Relaxed structures: Hf2Au

Films of Hf2Au with (110) faces were cut to different thicknesses. Each has the bulk's composition, and bare surfaces. The in-plane lattice was held at the bulk's, and all atoms relaxed.

The (110) surface of Hf2Au (I4/mmm), 4.5 Å film, relaxed in PBEsol:
6
Lattice="6.207 0.0042 0 -1.6621 4.2232 0 0 0 15.2669" pbc="T T F"
Hf 1.716 0.675 6.623
Au -0.831 2.112 6.59
Hf 2.829 3.552 6.623
Hf 3.66 1.44 8.644
Hf 0.885 2.787 8.644
Au 0 0 8.677

The (110) surface of Hf2Au (I4/mmm), 6.8 Å film, relaxed in PBEsol:
9
Lattice="6.207 0.0042 0 -1.6621 4.2232 0 0 0 17.5338" pbc="T T F"
Hf 1.682 0.662 6.547
Hf 2.863 3.566 6.547
Au -0.831 2.112 6.648
Au 0 0 8.767
Hf 3.61 1.421 8.767
Hf 0.935 2.807 8.767
Au -0.831 2.112 10.886
Hf 1.682 0.662 10.987
Hf 2.863 3.566 10.987

The (110) surface of Hf2Au (I4/mmm), 9.1 Å film, relaxed in PBEsol:
12
Lattice="6.207 0.0042 0 -1.6621 4.2232 0 0 0 19.8007" pbc="T T F"
Hf 1.673 0.658 6.565
Au -0.831 2.112 6.635
Hf 2.872 3.569 6.565
Hf 3.615 1.423 8.73
Hf 0.929 2.804 8.73
Au 0 0 8.822
Au -0.831 2.112 10.979
Hf 1.76 0.693 11.07
Hf 2.784 3.535 11.07
Au 0 0 13.166
Hf 3.703 1.458 13.235
Hf 0.842 2.77 13.235

The (110) surface of Hf2Au (I4/mmm), 11.3 Å film, relaxed in PBEsol:
15
Lattice="6.207 0.0042 0 -1.6621 4.2232 0 0 0 22.0676" pbc="T T F"
Hf 1.668 0.657 6.563
Au -0.831 2.112 6.623
Hf 2.877 3.571 6.563
Hf 3.621 1.425 8.745
Hf 0.924 2.802 8.745
Au 0 0 8.794
Hf 1.739 0.685 11.034
Au -0.831 2.112 11.034
Hf 2.806 3.543 11.034
Au 0 0 13.274
Hf 3.621 1.425 13.323
Hf 0.924 2.802 13.323
Au -0.831 2.112 15.444
Hf 1.668 0.657 15.504
Hf 2.877 3.571 15.504
